Relaxed structures: Ga6AsSb5

One point defect at a time was put into Ga6AsSb5: Ga vacancy (site 2 of 4); Sb vacancy (site 2 of 3). The perfect cell has 24 atoms. Its lattice was held, and the atoms relaxed.

A neutral Ga vacancy (site 2 of 4) in Ga6AsSb5 (R3), 24-atom cell, relaxed in r2SCAN:
23
Lattice="3.694 6.3982 0 7.388 0 0 -3.694 2.1327 -14.0824" pbc="T T T"
Sb -1.247 2.132 -13.166
Sb 2.471 4.252 -13.166
Sb 6.164 6.412 -13.166
Ga -1.326 2.18 -10.461
Ga 2.469 4.16 -10.461
Ga 6.245 6.456 -10.461
As 3.694 2.133 -9.638
Sb 3.694 6.398 -9.624
Sb 0 4.265 -9.414
Ga 3.694 2.133 -7.1
Ga 3.694 6.398 -6.943
Sb 6.312 2.436 -6.259
Sb 2.123 4.249 -6.259
Sb 6.341 6.112 -6.259
Ga 6.225 2.281 -3.578
Ga 2.3 4.251 -3.578
Ga 6.251 6.265 -3.578
Sb 3.694 2.133 -2.69
Sb 3.694 6.398 -2.74
As 7.388 4.265 -2.59
Ga 7.388 4.265 -0.077
Ga 3.694 6.398 -0.078
Ga 3.694 2.133 -0.023

A neutral Ga vacancy (site 2 of 4) in Ga6AsSb5 (R3), 24-atom cell, relaxed in PBEsol:
23
Lattice="3.6818 6.377 0 7.3635 0 0 -3.6818 2.1257 -14.0312" pbc="T T T"
Sb -1.243 2.132 -13.11
Sb 2.457 4.234 -13.11
Sb 6.15 6.388 -13.11
Ga -1.315 2.187 -10.409
Ga 2.446 4.145 -10.409
Ga 6.233 6.423 -10.409
As 3.682 2.126 -9.593
Sb 3.682 6.377 -9.582
Sb 0 4.251 -9.29
Ga 3.682 2.126 -7.059
Ga 3.682 6.377 -6.901
Sb 6.322 2.478 -6.267
Sb 2.057 4.236 -6.267
Sb 6.348 6.04 -6.267
Ga 6.211 2.282 -3.584
Ga 2.282 4.238 -3.584
Ga 6.234 6.234 -3.584
Sb 3.682 6.377 -2.753
Sb 3.682 2.126 -2.709
As 7.364 4.251 -2.571
Ga 7.364 4.251 -0.06
Ga 3.682 6.377 -0.088
Ga 3.682 2.126 -0.043

A neutral Sb vacancy (site 2 of 3) in Ga6AsSb5 (R3), 24-atom cell, relaxed in r2SCAN:
23
Lattice="3.694 6.3982 0 7.388 0 0 -3.694 2.1327 -14.0824" pbc="T T T"
Ga 3.694 2.133 -14.044
Ga 0 4.265 -13.995
Ga 3.694 6.398 -14.026
Sb -1.251 2.129 -13.003
Sb 2.476 4.25 -13.003
Sb 6.163 6.417 -13.003
Ga -1.332 2.179 -10.293
Ga 2.474 4.155 -10.293
Ga 6.247 6.463 -10.293
Ga 0 4.265 -9.892
As 3.694 2.133 -9.476
Sb 3.694 6.398 -9.468
Ga 3.694 2.133 -6.941
Ga 3.694 6.398 -6.794
Sb 6.325 2.457 -6.131
Sb 2.098 4.249 -6.131
Sb 6.353 6.09 -6.131
Ga 6.23 2.29 -3.456
Ga 2.289 4.25 -3.456
Ga 6.257 6.256 -3.456
Sb 3.694 2.133 -2.57
Sb 3.694 6.398 -2.619
As 7.388 4.265 -2.445

A neutral Sb vacancy (site 2 of 3) in Ga6AsSb5 (R3), 24-atom cell, relaxed in PBEsol:
23
Lattice="3.6818 6.377 0 7.3635 0 0 -3.6818 2.1257 -14.0312" pbc="T T T"
Ga 3.682 2.126 -14.009
Ga 0 4.251 -13.959
Ga 3.682 6.377 -13.959
Sb -1.249 2.128 -12.946
Sb 2.463 4.231 -12.946
Sb 6.15 6.395 -12.946
Ga -1.33 2.169 -10.242
Ga 2.468 4.14 -10.242
Ga 6.226 6.444 -10.242
Ga 0 4.251 -9.821
As 3.682 2.126 -9.424
Sb 3.682 6.377 -9.418
Ga 3.682 2.126 -6.89
Ga 3.682 6.377 -6.742
Sb 6.331 2.495 -6.135
Sb 2.037 4.235 -6.135
Sb 6.359 6.023 -6.135
Ga 6.215 2.293 -3.463
Ga 2.271 4.236 -3.463
Ga 6.242 6.226 -3.463
Sb 3.682 2.126 -2.583
Sb 3.682 6.377 -2.635
As 7.364 4.251 -2.426
